Relaxed structures: Ge2SiN4

In Ge2SiN4, one Ge atom in 8 (site 2 of 2) was replaced by Al or Bi. All runs used one cell of 28 atoms, in which the atoms and the lattice relaxed.

Al substituting for Ge (site 2 of 2) in Ge2SiN4 (P21/m), 1 in 8, spin-polarized, relaxed in PBEsol (VASP):
28
Lattice="0 -6.0344 0 7.9193 0 -0.0611 3.9067 3.0172 6.8444" pbc="T T T"
N 2.506 -3.772 0.092
N 2.487 -0.754 0.091
Ge 2.492 -5.287 1.132
Ge 2.492 -2.256 1.132
Si 5.602 -5.267 1.579
Si 5.602 -2.276 1.579
N 6.367 -3.772 2.014
N 6.383 -0.754 2.024
N 3.982 -2.252 2.233
N 8.986 -2.265 2.191
N 3.982 0.743 2.233
N 8.986 0.756 2.191
Al 8.095 -3.772 2.714
Ge 8.131 -0.754 2.686
Ge 3.719 -2.264 4.057
Ge 3.719 0.755 4.057
N 7.845 -0.754 4.536
N 2.857 -3.772 4.613
N 7.837 -3.772 4.553
N 2.854 -0.754 4.609
N 5.439 -2.262 4.764
N 5.439 0.753 4.764
Si 6.235 -0.754 5.208
Si 6.244 2.263 5.211
Ge 9.304 -0.754 5.666
Ge 9.287 2.263 5.657
N 9.345 -2.265 6.69
N 9.345 0.756 6.69

Bi substituting for Ge (site 2 of 2) in Ge2SiN4 (P21/m), 1 in 8, relaxed in PBEsol (VASP):
28
Lattice="0 -6.1444 0 7.9781 0 -0.1608 3.8494 3.0722 6.8743" pbc="T T T"
N 2.612 -3.84 0.02
N 2.634 -0.768 0.032
Ge 2.57 -5.403 1.029
Ge 2.57 -2.277 1.029
Si 5.555 -5.359 1.607
Si 5.555 -2.322 1.607
N 8.92 -2.11 1.672
N 8.92 0.574 1.672
N 6.248 -3.84 2.104
N 6.304 -0.768 2.059
N 3.935 -2.299 2.249
N 3.935 0.763 2.249
Ge 8.102 -0.768 2.553
Bi 8.327 -3.84 2.714
Ge 3.683 -2.299 4.081
Ge 3.683 0.763 4.081
N 7.878 -0.768 4.435
N 2.753 -3.84 4.609
N 2.791 -0.768 4.618
N 7.841 -3.84 4.782
N 5.413 -2.304 4.779
N 5.413 0.768 4.779
Si 6.253 -0.768 5.148
Si 6.204 2.304 5.214
Ge 9.318 -0.768 5.642
Ge 9.355 2.304 5.772
N 9.406 -2.274 6.726
N 9.406 0.737 6.726
